Relaxed structures: AuSn4

Films of AuSn4 with (001) faces were cut to different thicknesses. Each has the bulk's composition, and bare surfaces. The in-plane lattice was held at the bulk's, and all atoms relaxed.

The (001) surface of AuSn4 (Ccce), 6.5 Å film, relaxed in optB88-vdW (CP2K):
10
Lattice="6.7273 0 0 -3.3637 6.1316 0 0 0 18.4422" pbc="T T F"
Sn 4.731 1.61 6.757
Sn -1.368 4.718 6.757
Au 0 0.099 7.951
Sn 2.191 1.753 8.366
Sn 1.173 4.576 8.366
Sn 5.555 1.753 10.076
Sn -2.191 4.576 10.076
Au 3.364 0.099 10.491
Sn 1.368 1.61 11.685
Sn 1.996 4.718 11.685

The (001) surface of AuSn4 (Ccce), 9.8 Å film, relaxed in optB88-vdW (CP2K):
15
Lattice="6.7273 0 0 -3.3637 6.1316 0 0 0 21.7025" pbc="T T F"
Sn 4.547 1.231 6.318
Sn -1.183 5.098 6.318
Au 0 0.099 7.692
Sn 2.363 1.67 8.459
Sn 1.001 4.659 8.459
Sn 5.475 1.678 9.724
Sn -2.112 4.651 9.724
Au 3.364 0.099 10.851
Sn 1.252 1.678 11.978
Sn 2.112 4.651 11.978
Sn 4.364 1.67 13.243
Sn -1.001 4.659 13.243
Au 0 0.099 14.01
Sn 2.18 1.231 15.385
Sn 1.183 5.098 15.385

The (001) surface of AuSn4 (Ccce), 13.0 Å film, relaxed in optB88-vdW (CP2K):
20
Lattice="6.7273 0 0 -3.3637 6.1316 0 0 0 24.9629" pbc="T T F"
Sn 4.707 1.509 6.434
Sn -1.343 4.82 6.434
Au 0 0.099 7.722
Sn 2.336 1.679 8.409
Sn 1.028 4.65 8.409
Sn 5.473 1.715 9.741
Sn -2.109 4.614 9.741
Au 3.364 0.099 10.858
Sn 1.111 1.672 11.815
Sn 2.252 4.657 11.815
Sn 4.475 1.672 13.148
Sn -1.111 4.657 13.148
Au 0 0.099 14.105
Sn 2.109 1.715 15.222
Sn 1.255 4.614 15.222
Sn 5.699 1.679 16.554
Sn -2.336 4.65 16.554
Au 3.364 0.099 17.241
Sn 1.343 1.509 18.529
Sn 2.02 4.82 18.529
